Relaxed structures: CaMgPd

Films of CaMgPd were cut with (001), (010) or (100) faces. Each has the bulk's composition, and bare surfaces. The in-plane lattice was held at the bulk's, and all atoms relaxed.

CaMgPd (Pnma), relaxed in r2SCAN:
{"group": "Pnma", "cell": {"a": 7.308, "b": 4.322, "c": 8.486}, "sites": [["Ca", "4c", 0.0304, 0.25, 0.8242], ["Mg", "4c", 0.1392, 0.25, 0.4389], ["Pd", "4c", 0.2292, 0.75, 0.6248]]}

CaMgPd (Pnma), relaxed in PBEsol:
{"group": "Pnma", "cell": {"a": 7.246, "b": 4.286, "c": 8.424}, "sites": [["Ca", "4c", 0.0303, 0.25, 0.8243], ["Mg", "4c", 0.1405, 0.25, 0.4384], ["Pd", "4c", 0.2303, 0.75, 0.6257]]}

The (001) surface of CaMgPd (Pnma), 12.6 Å film, relaxed in r2SCAN:
18
Lattice="7.3077 0 0 0 4.3218 0 0 0 24.3858" pbc="T T F"
Ca 7.303 1.08 6.507
Pd 5.394 3.241 7.175
Mg 2.678 3.241 7.436
Mg 4.627 1.08 8.481
Pd 1.933 1.08 8.907
Ca 7.096 3.241 9.467
Ca 3.435 3.241 10.689
Pd 5.621 1.08 11.171
Mg 1.025 1.08 11.655
Mg 6.282 3.241 12.731
Pd 1.687 3.241 13.214
Ca 3.873 1.08 13.697
Ca 0.212 1.08 14.919
Pd 5.374 3.241 15.479
Mg 2.681 3.241 15.905
Mg 4.63 1.08 16.949
Pd 1.914 1.08 17.211
Ca 0.005 3.241 17.879

The (001) surface of CaMgPd (Pnma), 12.6 Å film, relaxed in PBEsol:
18
Lattice="7.2446 0 0 0 4.2873 0 0 0 24.3858" pbc="T T F"
Ca 7.243 1.072 6.556
Pd 5.367 3.215 7.198
Mg 2.656 3.215 7.457
Mg 4.6 1.072 8.524
Pd 1.908 1.072 8.939
Ca 7.037 3.215 9.49
Ca 3.405 3.215 10.701
Pd 5.564 1.072 11.174
Mg 1.027 1.072 11.652
Mg 6.218 3.215 12.734
Pd 1.681 3.215 13.212
Ca 3.839 1.072 13.685
Ca 0.208 1.072 14.896
Pd 5.337 3.215 15.447
Mg 2.645 3.215 15.862
Mg 4.589 1.072 16.928
Pd 1.878 1.072 17.188
Ca 0.002 3.215 17.829

The (010) surface of CaMgPd (Pnma), 8.6 Å film, relaxed in r2SCAN:
24
Lattice="8.4851 0 0 0 7.3077 0 0 0 19.4285" pbc="T T F"
Mg 7.829 2.73 6.449
Mg 4.899 6.384 6.449
Ca 2.875 3.394 6.519
Ca 1.368 7.047 6.519
Pd 5.328 1.723 6.682
Pd 7.4 5.377 6.682
Pd 1.06 1.979 8.463
Pd 3.183 5.633 8.463
Mg 3.73 1.004 8.642
Mg 0.512 4.658 8.642
Ca 6.981 0.258 8.683
Ca 5.747 3.912 8.683
Ca 2.739 3.395 10.746
Ca 1.504 7.049 10.746
Mg 7.973 2.65 10.786
Mg 4.755 6.304 10.786
Pd 5.303 1.675 10.965
Pd 7.425 5.329 10.965
Pd 1.085 1.931 12.747
Pd 3.157 5.585 12.747
Ca 7.117 0.26 12.909
Ca 5.61 3.914 12.909
Mg 3.586 0.924 12.979
Mg 0.656 4.577 12.979

The (010) surface of CaMgPd (Pnma), 8.6 Å film, relaxed in PBEsol:
24
Lattice="8.4231 0 0 0 7.2446 0 0 0 19.4285" pbc="T T F"
Mg 7.761 2.702 6.467
Mg 4.874 6.325 6.467
Ca 2.84 3.367 6.554
Ca 1.371 6.99 6.554
Pd 5.27 1.725 6.704
Pd 7.364 5.348 6.704
Pd 1.052 1.955 8.484
Pd 3.16 5.577 8.484
Ca 6.931 0.259 8.684
Mg 3.692 1.007 8.664
Ca 5.704 3.881 8.684
Mg 0.519 4.629 8.664
Ca 2.719 3.364 10.745
Ca 1.492 6.986 10.745
Mg 7.904 2.615 10.764
Mg 4.731 6.238 10.764
Pd 5.263 1.667 10.945
Pd 7.371 5.29 10.945
Pd 1.059 1.897 12.725
Pd 3.153 5.519 12.725
Ca 7.052 0.255 12.874
Ca 5.583 3.877 12.874
Mg 3.55 0.92 12.962
Mg 0.662 4.542 12.962

The (100) surface of CaMgPd (Pnma), 14.5 Å film, relaxed in r2SCAN:
24
Lattice="4.3218 0 0 0 8.4851 0 0 0 27.2084" pbc="T T F"
Pd 1.08 3.267 6.686
Mg 3.241 4.682 7.108
Ca 3.241 1.53 7.844
Ca 1.08 6.899 8.451
Mg 1.08 3.707 9.201
Pd 3.241 5.345 9.784
Pd 1.08 1.032 10.02
Mg 3.241 7.984 10.725
Ca 3.241 2.76 11.575
Ca 1.08 5.73 12.022
Mg 1.08 0.535 12.745
Pd 3.241 7.439 13.421
Pd 1.08 3.196 13.787
Mg 3.241 4.777 14.464
Ca 3.241 1.487 15.187
Ca 1.08 7.003 15.633
Mg 1.08 3.742 16.484
Pd 3.241 5.274 17.189
Pd 1.08 1.103 17.424
Mg 3.241 7.95 18.007
Ca 3.241 2.656 18.758
Ca 1.08 5.773 19.364
Mg 1.08 0.44 20.101
Pd 3.241 7.51 20.523

The (100) surface of CaMgPd (Pnma), 14.5 Å film, relaxed in PBEsol:
24
Lattice="4.2873 0 0 0 8.4231 0 0 0 27.2084" pbc="T T F"
Pd 1.072 3.201 6.751
Mg 3.215 4.649 7.143
Ca 3.215 1.512 7.893
Ca 1.072 6.856 8.495
Mg 1.072 3.683 9.256
Pd 3.215 5.318 9.821
Pd 1.072 1.033 10.046
Mg 3.215 7.925 10.75
Ca 3.215 2.743 11.592
Ca 1.072 5.694 12.033
Mg 1.072 0.541 12.765
Pd 3.215 7.383 13.438
Pd 1.072 3.172 13.77
Mg 3.215 4.752 14.443
Ca 3.215 1.483 15.175
Ca 1.072 6.954 15.616
Mg 1.072 3.713 16.459
Pd 3.215 5.244 17.162
Pd 1.072 1.106 17.388
Mg 3.215 7.895 17.952
Ca 3.215 2.644 18.713
Ca 1.072 5.724 19.315
Mg 1.072 0.438 20.065
Pd 3.215 7.413 20.458
